Computed properties of V2GaCl6 (C2/m)

The starting structure is a calculated one from the Alexandria database (agm005690256).

The geometry is from r2SCAN+rVV10 (VASP, 500 eV cutoff) under symmetry constraints. Single-point runs followed with N12 (VASP). Values from rev-vdW-DF2 (VASP) follow a separate relaxation.

Computing times, on virtual CPUs of a shared Intel Xeon server
Method | k-points | One run
r2SCAN+rVV10 (VASP) | 9×9×9 | not given
rev-vdW-DF2 (VASP) | 9×9×9 | not given
N12 (VASP) | 9×9×9 | not given
PBEsol+DMFT (w2dynamics) | 10×10×10 | 12 min on 16 CPUs
One run is the wall time to compute the 9-atom cell from scratch, at fixed geometry with those k-points, plus any analysis of its bands, orbitals and charges, which differs between methods. DMFT's k-points and times are for primitive cells, which can have fewer atoms, and one run covers its bands and all the iterations of its loop.

A machine-learned potential finds that this structure, once disturbed, distorts and gains at least 24 meV per atom. N12 is a nonseparable gradient functional of the Minnesota family, fitted to molecules and solids. N12 typically makes a semiconductor's gap 0.9 eV too narrow. The spins were started parallel, and another order may lie lower.

The crystal is monoclinic (C2/m). Its primitive cell in POSCAR format:
V2GaCl6
1.0
0 -3.6296 0
-5.7531 1.8148 -0.0387
-2.0127 1.8148 -9.7096
Cl V Ga
6 2 1
Direct
0.98 0.2311 0.7288
0.02 0.7689 0.2712
0.6713 0.7643 0.5783
0.3287 0.2357 0.4217
0.6827 0.251 0.1144
0.3173 0.749 0.8856
0.671 0.0042 0.3377
0.329 0.9958 0.6623
0 0 0

V has 6 Cl at 2.37 to 2.49 Å; Ga has 6 Cl at 2.71 to 2.74 Å.

Property | Method and value
Band gap (eV) | r2SCAN+rVV10 gives 0.46, rev-vdW-DF2 gives 0.03, N12 gives 0.24
Formation energy (eV/atom) | r2SCAN+rVV10 gives −1.493, rev-vdW-DF2 gives −1.250
Spin moment per atom (μB) | r2SCAN+rVV10 gives 0.56, rev-vdW-DF2 gives 0.56, N12 gives 0.56
Volume per atom (Å³) | r2SCAN+rVV10 gives 22.50, rev-vdW-DF2 gives 22.95
Harmonic-mean electron mass (m_e) | r2SCAN+rVV10 gives 2.301

In r2SCAN+rVV10 the valence edge is mainly V d; the conduction edge is mainly V d, Cl p and Ga s. Dynamical mean-field theory (PBEsol+DMFT in w2dynamics; U = 5.8 eV and J = 0.64 eV on V d; a static U of 4 eV on Cl p) describes the paramagnet at 600 K. Such results depend on U and J, and some true Mott insulators stay metals. The paramagnet is a metal whose carriers scatter off the localised d electrons of V, so no mass enhancement is given. It has unscreened d moments of up to 2.9 μB.